Hexagonal Mg3Sc3Rh2 from first principles

The starting structure is a calculated one from the Alexandria database (agm005578872).

How was it computed?
We optimised the atoms and lattice with plane-wave r2SCAN in our DFT code, keeping the symmetry. For comparison we relaxed it with the hybrid HSE06 (our DFT code) and PBEsol (our DFT code).

Computing times, on virtual CPUs of a shared AMD EPYC server
Method | k-points | One run
r2SCAN (our DFT code) | 6×6×12 | 51 s on 1 CPU
PBEsol (our DFT code) | 6×6×12 | 47 s on 1 CPU
MS-PBEl (VASP) | 6×6×12 | not given
r2SCAN+rVV10 (VASP) | 6×6×12 | not given
HSE06 (our DFT code) | 5×5×10 | 54 s on 6 CPUs
One run is the wall time to compute the 8-atom cell from scratch, at fixed geometry with those k-points, plus any analysis of its bands, orbitals and charges, which differs between methods.

The resistivity is only the part that phonons cause in a perfect, ordered crystal, by the Boltzmann equation with harmonic phonons and no thermal expansion. In tests, half of 74 compounds measured 1.1 to 2 times r2SCAN's value, or 1.2 to 2.1 times PBEsol's, in part from their defects. A quarter measured more, carbides often several times as much, and a few about a third less than was computed. The mean over directions is the inverse of the mean conductivity, and is near a polycrystal's value. HSE06 tends to make a metal's bands too wide and its moments too large, so a GGA is often nearer to measurement. The density of states is a broadened average over interpolated bands, and can be 20% or more from the value at the Fermi level itself.

Where are the atoms?
The crystal is hexagonal, P-62m (No. 189), with a = 7.553 Å, c = 3.202 Å. Its sites are Mg 3g (0, 0.7691, 1/2); Sc 3f (0, 0.4272, 0); Rh 2d (1/3, 2/3, 1/2).

What does the calculation predict?
Property | r2SCAN | HSE06 | PBEsol
Formation energy (eV/atom) | −0.509 | −0.591 | −0.465
Volume per atom (Å³) | 19.77 | 19.79 | 19.31
Resistivity from phonons at 300 K (mean over directions), in μΩ cm | 36.5 | n/a | 37.9
Bulk modulus (GPa) | n/a | n/a | 83
Density of states at E_F (states/eV per atom) | 0.60 | 0.49 | 0.68
Shear modulus (GPa) | n/a | n/a | 30

It has no band gap in r2SCAN. It has none in HSE06 either.

What is known of its stability?
At 0 K, r2SCAN finds no imaginary vibration in a supercell of 128 atoms, though the machine-learned potential PET-OMat-S finds almost no stiffness against one strain.